Relaxed structures: Sn3GeS4Se4

One point defect at a time was put into Sn3GeS4Se4: Sn vacancy (next to 3 S and 3 Se); Ge interstitial; Kr interstitial. The perfect cell has 36 atoms. Its lattice was held, and the atoms relaxed.

Sn3GeS4Se4 (P-3m1), relaxed in rev-vdW-DF2 (VASP):
{"group": "P-3m1", "cell": {"a": 3.721, "c": 23.73}, "sites": [["Ge", "1a", 0, 0, 0], ["S", "2d", "1/3", "2/3", 0.171], ["S", "2d", "1/3", "2/3", 0.9442], ["Se", "2d", "1/3", "2/3", 0.4306], ["Se", "2d", "1/3", "2/3", 0.6974], ["Sn", "1b", 0, 0, 0.5], ["Sn", "2c", 0, 0, 0.2334]]}

A neutral Sn vacancy (next to 3 S and 3 Se) in Sn3GeS4Se4 (P-3m1), 36-atom cell, relaxed in r2SCAN+D3(BJ) (VASP):
35
Lattice="5.5289 -3.1921 0 -5.5289 -3.1921 0 0 0 -24.1717" pbc="T T T"
Ge 0.229 -6.236 -24.096
Ge -1.636 -3.048 -24.087
Ge 2.053 -3.036 -24.091
S -3.475 -4.118 -22.78
S 0.207 -4.109 -22.793
S 3.893 -4.108 -22.801
S -1.737 -5.255 -19.99
S 1.947 -5.253 -19.99
S 0.103 -2.061 -19.991
Sn 0.097 -6.323 -18.535
Sn -1.745 -3.131 -18.537
Sn 1.941 -3.131 -18.537
Se -3.595 -4.201 -16.924
Se 0.091 -4.2 -16.924
Se 3.776 -4.201 -16.923
Se -3.758 -2.19 -13.884
Se -0.062 -2.185 -13.878
Se 3.624 -2.189 -13.876
Sn -1.916 -3.261 -12.271
Sn 1.768 -3.256 -12.265
Sn -0.066 -0.063 -12.256
Se -1.928 -1.142 -10.667
Se -0.074 -4.323 -10.636
Se 1.771 -1.127 -10.634
Se 2.621 -2.964 -7.575
Se 4.916 -3.457 -7.462
Se -0.724 -2.603 -7.486
Sn 2.285 -2.958 -5.031
Sn -1.356 -2.898 -4.993
S -3.466 -3.854 -4.368
S 0.441 -4.179 -4.079
S 4.163 -3.949 -3.91
S 2.058 -5.184 -1.213
S -1.625 -5.147 -1.222
S 0.239 -1.965 -1.217

A neutral Sn vacancy (next to 3 S and 3 Se) in Sn3GeS4Se4 (P-3m1), 36-atom cell, relaxed in rev-vdW-DF2 (VASP):
35
Lattice="5.5816 -3.2225 0 -5.5816 -3.2225 0 0 0 -23.7298" pbc="T T T"
Ge 0.253 -6.286 -23.639
Ge -1.639 -3.069 -23.63
Ge 2.091 -3.053 -23.635
S -3.493 -4.155 -22.3
S 0.216 -4.14 -22.318
S 3.939 -4.143 -22.326
S -1.747 -5.307 -19.718
S 1.97 -5.304 -19.719
S 0.109 -2.079 -19.719
Sn 0.098 -6.388 -18.241
Sn -1.761 -3.165 -18.246
Sn 1.96 -3.165 -18.245
Se -3.63 -4.248 -16.606
Se 0.088 -4.245 -16.605
Se -1.774 -1.026 -16.603
Se -3.812 -2.217 -13.692
Se -0.069 -2.207 -13.685
Se 3.651 -2.221 -13.683
Sn -1.948 -3.301 -12.063
Sn 1.77 -3.294 -12.046
Sn -0.079 -0.072 -12.029
Se -0.092 -4.369 -10.389
Se -1.966 -1.169 -10.427
Se 1.779 -1.143 -10.388
Se 2.636 -3.005 -7.451
Se -0.653 -2.596 -7.366
Se 4.982 -3.445 -7.298
Sn 2.285 -2.996 -4.878
Sn -1.385 -2.936 -4.861
S -3.544 -3.877 -4.261
S 0.42 -4.247 -3.918
S 4.202 -3.989 -3.75
S -1.627 -5.184 -1.23
S 2.089 -5.23 -1.218
S 0.266 -1.966 -1.223

A neutral Ge interstitial in Sn3GeS4Se4 (P-3m1), 36-atom cell, relaxed in r2SCAN+D3(BJ) (VASP):
{"group": "P31m", "cell": {"a": 6.384, "c": 24.172}, "sites": [["Ge", "1a", 0, 0, 0.0024], ["Ge", "1a", 0, 0, 0.6314], ["Ge", "2b", "1/3", "2/3", 0.0024], ["S", "3c", 0, 0.3331, 0.9482], ["S", "3c", 0, 0.3333, 0.1733], ["S", "3c", 0, 0.6666, 0.8313], ["S", "3c", 0, 0.6668, 0.0562], ["Se", "3c", 0, 0.3336, 0.4262], ["Se", "3c", 0, 0.3362, 0.7004], ["Se", "3c", 0, 0.6637, 0.5647], ["Se", "3c", 0, 0.6669, 0.3002], ["Sn", "1a", 0, 0, 0.2332], ["Sn", "1a", 0, 0, 0.4915], ["Sn", "1a", 0, 0, 0.7728], ["Sn", "2b", "1/3", "2/3", 0.2332], ["Sn", "2b", "1/3", "2/3", 0.4928], ["Sn", "2b", "1/3", "2/3", 0.7718]]}

A neutral Ge interstitial in Sn3GeS4Se4 (P-3m1), 36-atom cell, relaxed in rev-vdW-DF2 (VASP):
{"group": "P31m", "cell": {"a": 6.445, "c": 23.73}, "sites": [["Ge", "1a", 0, 0, 0.0033], ["Ge", "1a", 0, 0, 0.6325], ["Ge", "2b", "1/3", "2/3", 0.0033], ["S", "3c", 0, 0.3332, 0.9475], ["S", "3c", 0, 0.3334, 0.1688], ["S", "3c", 0, 0.6666, 0.0587], ["S", "3c", 0, 0.6669, 0.8369], ["Se", "3c", 0, 0.3326, 0.4218], ["Se", "3c", 0, 0.3392, 0.7012], ["Se", "3c", 0, 0.6603, 0.5653], ["Se", "3c", 0, 0.6669, 0.3001], ["Sn", "1a", 0, 0, 0.2306], ["Sn", "1a", 0, 0, 0.4902], ["Sn", "1a", 0, 0, 0.7759], ["Sn", "2b", "1/3", "2/3", 0.2307], ["Sn", "2b", "1/3", "2/3", 0.4905], ["Sn", "2b", "1/3", "2/3", 0.7756]]}
